Computed properties of Pd4Ni2Sn3 (Amm2)

This crystal was derived from Pd4Ni2Ge3 (Amm2; itself made from Pd2Ge by substitution) by replacing Ge by Sn.

Method
r2SCAN: meta-GGA DFT (VASP), gave the structure
PBEsol: plane-wave DFT (VASP), relaxed for itself
MACE-MPA-0: machine-learned potential, relaxed for itself

Computing times, on virtual CPUs of a shared Intel Xeon server
Method | k-points | One run
r2SCAN (VASP) | 8×5×5 | not given
r2SCAN (GPAW) | 8×5×5 | 5.2 min on 8 CPUs
PBEsol (VASP) | 8×5×5 | not given
TPSS (VASP) | 8×5×5 | not given
MACE-MPA-0 | n/a | under 1 s on 1 CPU
One run is the wall time to compute the 9-atom cell from scratch, at fixed geometry with those k-points, plus any analysis of its bands, orbitals and charges, which differs between methods.

The cell's proportions changed by 24% as it relaxed. The properties listed below are for a state with no moment on Ni. The density of states is a broadened average over interpolated bands, and can be 20% or more from the value at the Fermi level itself.

Structure
The crystal is orthorhombic (Amm2). Its primitive cell in extended XYZ format, in Å:
9
Lattice="3.2669 0 0 0 6.1713 3.6083 0 -6.1713 3.6083" pbc="T T T"
Ni 0 -1.76 1.032
Ni 0 1.76 1.032
Sn 0 -2.1 3.572
Sn 0 2.1 3.572
Sn 1.633 0 0.075
Pd 1.633 3.818 2.241
Pd 1.633 -3.818 2.241
Pd 1.633 0 2.715
Pd 0 0 5.169

Stability
At 0 K, MACE-MPA-0 finds no imaginary vibration in a supercell of 36 atoms.

Properties
Property | r2SCAN | PBEsol | MACE-MPA-0
Formation energy (eV/atom) | −0.342 | −0.405 | −0.372
Volume per atom (Å³) | 16.17 | 15.78 | 16.37
Bulk modulus (GPa) | n/a | n/a | 134
Density of states within 0.4 eV of E_F (states/eV per atom) | 0.33 | 0.37 | n/a

It has no band gap in r2SCAN, and the states at the Fermi level are mainly Ni d and Pd d.